Computed properties of ScZrSnC (P-3m1)

The starting structure is a calculated one from the Open Quantum Materials Database.

Structure relaxed by r2SCAN in our DFT code. Relaxed separately: the hybrid HSE06 (our DFT code) and PBEsol (our DFT code).

Computing times, on virtual CPUs of a shared AMD EPYC server
Method | k-points | One run
r2SCAN (our DFT code) | 12×12×3 | 45 s on 1 CPU
PBEsol (our DFT code) | 12×12×3 | 26 s on 1 CPU
r2SCAN-L (VASP) | 12×12×3 | not given
r2SCAN+SOC (our DFT code) | 12×12×3 | 89 s on 1 CPU
HSE06 (our DFT code) | 10×10×3 | 39 s on 6 CPUs
HSEsol (our DFT code) | 10×10×3 | 32 s on 6 CPUs
One run is the wall time to compute the 8-atom cell from scratch, at fixed geometry with those k-points, plus any analysis of its bands, orbitals and charges, which differs between methods.

The formation energy's elemental references include diamond-cubic C. The resistivity is only the part that phonons cause in a perfect, ordered crystal, by the Boltzmann equation with harmonic phonons and no thermal expansion. In tests, half of 74 compounds measured 1.1 to 2 times r2SCAN's value, or 1.2 to 2.1 times PBEsol's, in part from their defects. A quarter measured more, carbides often several times as much, and a few about a third less than was computed. The mean over directions is the inverse of the mean conductivity, and is near a polycrystal's value. HSE06 tends to make a metal's bands too wide and its moments too large, so a GGA is often nearer to measurement. A review of the runs doubts the resistivity from phonons at 300 K (mean over directions) from r2SCAN (our DFT code), as the k-mesh, or the interpolation on it, may be too coarse.

The crystal is trigonal (P-3m1). Its primitive cell in extended XYZ format, in Å:
8
Lattice="3.382 0 0 -1.691 2.9289 0 0 0 14.6736" pbc="T T T"
C 0 0 0
C 0 0 7.337
Sc 0 1.953 1.2
Sc 1.691 0.976 13.473
Zr 0 1.953 6.091
Zr 1.691 0.976 8.582
Sn 0 1.953 11
Sn 1.691 0.976 3.674

Formation energy (eV/atom): r2SCAN gives −0.876, HSE06 gives −0.875, PBEsol gives −0.827
Volume per atom (Å³): r2SCAN gives 18.17, HSE06 gives 18.02, PBEsol gives 17.69
Resistivity from phonons at 300 K (mean over directions), in μΩ cm: r2SCAN gives 35.0, PBEsol gives 27.5
Bulk modulus (GPa): HSE06 gives 119, PBEsol gives 118

It has no band gap in r2SCAN, and the states at the Fermi level are mainly Sc d and Zr d. It has none in HSE06 or HSEsol either. With denser meshes of phonons and over the Fermi surface, r2SCAN gives a resistivity from phonons at 300 K (mean over directions) of 32.0 μΩ cm.

At 0 K, r2SCAN finds no imaginary vibration in a supercell of 256 atoms.